Relaxed structures: SiS2

In SiS2, every Si atom was replaced by Ge or Sn. Each began in the structure of SiS2, and the atoms and the lattice relaxed within its symmetry.

SiS2 (Pna21), relaxed in r2SCAN (our DFT code):
{"group": "Pna2_1", "cell": {"a": 5.885, "b": 7.793, "c": 5.797}, "sites": [["S", "4a", 0.0473, 0.1151, 0.3702], ["S", "4a", 0.0857, 0.6432, 0.3854], ["Si", "4a", 0.0685, 0.1247, 0.0004]]}

SiS2 (Pna21), relaxed in PBEsol (our DFT code):
{"group": "Pna2_1", "cell": {"a": 5.827, "b": 7.711, "c": 5.732}, "sites": [["S", "4a", 0.0498, 0.1193, 0.3751], ["S", "4a", 0.0806, 0.6396, 0.3806], ["Si", "4a", 0.0706, 0.1246, 0.0003]]}

SiS2 (Pna21), relaxed in BLYP (VASP):
{"group": "Pna2_1", "cell": {"a": 6.065, "b": 8.198, "c": 5.976}, "sites": [["S", "4a", 0.0376, 0.1087, 0.3648], ["S", "4a", 0.0976, 0.6526, 0.3908], ["Si", "4a", 0.0609, 0.1248, 0.0004]]}

SiS2 (Pna21), relaxed in SCAN+rVV10 (VASP):
{"group": "Pna2_1", "cell": {"a": 5.839, "b": 7.661, "c": 5.761}, "sites": [["S", "4a", 0.048, 0.1185, 0.3713], ["S", "4a", 0.0805, 0.6398, 0.3843], ["Si", "4a", 0.0719, 0.1243, 0.0004]]}

GeS2 (Pna21), relaxed in r2SCAN (our DFT code):
{"group": "Pna2_1", "cell": {"a": 6.062, "b": 7.956, "c": 5.965}, "sites": [["Ge", "4a", 0.0715, 0.1241, 0.0008], ["S", "4a", 0.0502, 0.1216, 0.3757], ["S", "4a", 0.08, 0.6384, 0.3796]]}

GeS2 (Pna21), relaxed in PBEsol (our DFT code):
{"group": "Pna2_1", "cell": {"a": 6.011, "b": 7.833, "c": 5.901}, "sites": [["Ge", "4a", 0.0743, 0.1237, 0.0011], ["S", "4a", 0.0541, 0.1266, 0.3809], ["S", "4a", 0.0751, 0.6345, 0.374]]}

GeS2 (Pna21), relaxed in LDA (CP2K):
{"group": "Pna2_1", "cell": {"a": 5.937, "b": 7.494, "c": 5.817}, "sites": [["Ge", "4a", 0.0778, 0.1236, 0.0021], ["S", "4a", 0.0613, 0.1322, 0.3832], ["S", "4a", 0.0727, 0.628, 0.3708]]}

SnS2 (Pna21), relaxed in r2SCAN (our DFT code):
{"group": "Pna2_1", "cell": {"a": 6.486, "b": 8.339, "c": 6.327}, "sites": [["S", "4a", 0.0573, 0.1284, 0.3824], ["S", "4a", 0.0679, 0.631, 0.3729], ["Sn", "4a", 0.0817, 0.1231, 0.0007]]}

SnS2 (Pna21), relaxed in PBEsol (our DFT code):
{"group": "Pna2_1", "cell": {"a": 6.417, "b": 8.186, "c": 6.242}, "sites": [["S", "4a", 0.0605, 0.1339, 0.3879], ["S", "4a", 0.0612, 0.6268, 0.367], ["Sn", "4a", 0.086, 0.1223, 0.0011]]}

SnS2 (Pna21), relaxed in BLYP (VASP):
{"group": "Pna2_1", "cell": {"a": 6.782, "b": 9.046, "c": 6.637}, "sites": [["S", "4a", 0.0442, 0.118, 0.374], ["S", "4a", 0.0874, 0.6457, 0.3811], ["Sn", "4a", 0.0678, 0.1239, 0.001]]}

GeS2 (Pna21), held on the lattice of SiS2, relaxed in r2SCAN (our DFT code):
{"group": "Pna2_1", "cell": {"a": 5.886, "b": 7.792, "c": 5.797}, "sites": [["Ge", "4a", 0.0807, 0.1235, 0.9996], ["S", "4a", 0.0544, 0.1259, 0.3823], ["S", "4a", 0.0633, 0.6317, 0.3741]]}

GeS2 (Pna21), held on the lattice of SiS2, relaxed in PBEsol (our DFT code):
{"group": "Pna2_1", "cell": {"a": 5.828, "b": 7.71, "c": 5.732}, "sites": [["Ge", "4a", 0.0842, 0.1228, 0.9997], ["S", "4a", 0.0565, 0.6284, 0.3687], ["S", "4a", 0.0573, 0.1304, 0.3876]]}

GeS2 (Pna21), held on the lattice of SiS2, relaxed in LDA (CP2K):
{"group": "Pna2_1", "cell": {"a": 5.774, "b": 7.443, "c": 5.672}, "sites": [["Ge", "4a", 0.0853, 0.1228, 0.0009], ["S", "4a", 0.0578, 0.6243, 0.3664], ["S", "4a", 0.0629, 0.1343, 0.3887]]}
